Magnetic moments of Sr2IrCrO6 (P4/mmm)

The starting structure is that of Sr2TiRuO6 (P4/mmm), with Ti replaced by Cr, and Ru replaced by Ir.

Method
VASP relaxed the atoms and the lattice in PBE+U, with PBE PAW potentials (O, Cr_pv, Sr_sv, Ir), a 520 eV cutoff, Gaussian smearing of 0.05 eV, U = 3.7 eV on Cr d and 4×4×3 k-points along the computed cell's own vectors. r2SCAN was run once at that geometry, with no U, from the same starting spins. Its potential for Cr has the 3p shell in the core. The spins are collinear and spin–orbit coupling is left out, so no moment has an orbital part. An atom's moment is the part within a sphere round it, so the atoms' moments needn't add up to the cell's. In a test, such moments on V to Ni lay typically 0.2 to 0.4 μB from measured ordered moments. In a test, a search of spin orders like the one below ended with antiparallel spins for three in four known antiferromagnets, and with parallel ones for seven in eight ferromagnets.

Computing times, on virtual CPUs of a shared server
Method | k-points | Work | Runs | Total CPU time
PBE+U (VASP) | 4×4×3 | 1 cell of 20 atoms, relaxed | 10 | 2.4 h
r2SCAN (VASP) | 4×4×3 | 1 cell of 20 atoms, fixed geometry | 1 | 45 min
A total includes any relaxation, mostly from another method's geometry, and further runs for band edges, spin states, other properties or references, whose cells and meshes can differ.

A machine-learned potential finds that the relaxed structure, once disturbed, distorts and gains about 44 meV per atom or more. In a metal, r2SCAN tends to overstate moments. The PBE+U formation energy is against the pure elements, each relaxed by the same method but with no U on Cr. It includes the fitted corrections of Wang et al. (2021) that the Materials Project uses: −0.687 eV for each O and −1.999 eV for each Cr. In a test on known compounds, such values lay typically 0.05 eV per atom from measured enthalpies, and over 0.18 in one case of ten. It doesn't show whether the crystal is stable against other compounds.

Results
Net spin moment of the 20-atom cell: PBE+U gives 0.00 μB, r2SCAN gives 0.00 μB
Formation energy: PBE+U gives −2.301 eV/atom
Volume: PBE+U gives 12.44 Å³ per atom

In PBE+U the state given has antiparallel spins that cancel, and no gap or one of under 0.1 eV. Its spins started with sizes of 4 μB on Cr and 1 μB on Ir. The cell was doubled to hold this order. The crystal was first relaxed from a start with parallel spins, and two other patterns of signs were then tried at that geometry. The lower lay 33 meV per atom of Cr or Ir below the first state, so it was relaxed in its turn and is the one given. The first had parallel spins, with a net moment of 6.19 μB for this cell. An order that wasn't tried may lie lower. The relaxation kept the symmetry of the atoms and their starting spins. Any distortions of under 0.02 Å were then averaged out.

Structure
The crystal is tetragonal (P4/mmm). Its 20-atom cell in fractional coordinates:
a, b, c = 5.576, 5.576, 8.006 Å; α, β, γ = 90°, 90°, 90°
O 0 0 0.2464
O 0 0 0.7536
O 0.75 0.75 0.5
O 0.75 0.75 0
O 0.75 0.25 0.5
O 0.75 0.25 0
O 0.5 0.5 0.2464
O 0.5 0.5 0.7536
O 0.25 0.25 0.5
O 0.25 0.25 0
O 0.25 0.75 0.5
O 0.25 0.75 0
Cr 0 0 0.5
Cr 0.5 0.5 0.5
Sr 0.5 0 0.2764
Sr 0.5 0 0.7236
Sr 0 0.5 0.2764
Sr 0 0.5 0.7236
Ir 0 0 0
Ir 0.5 0.5 0

Spin moments in μB, in the same order of atoms:
PBE+U: −0.11 −0.11 0.00 0.00 0.00 0.00 0.11 0.11 0.00 0.00 0.00 0.00 2.79 −2.79 0.00 0.00 0.00 0.00 −0.42 0.42
r2SCAN: −0.13 −0.13 0.00 0.00 0.00 0.00 0.13 0.13 0.00 0.00 0.00 0.00 2.56 −2.56 0.00 0.00 0.00 0.00 −0.57 0.57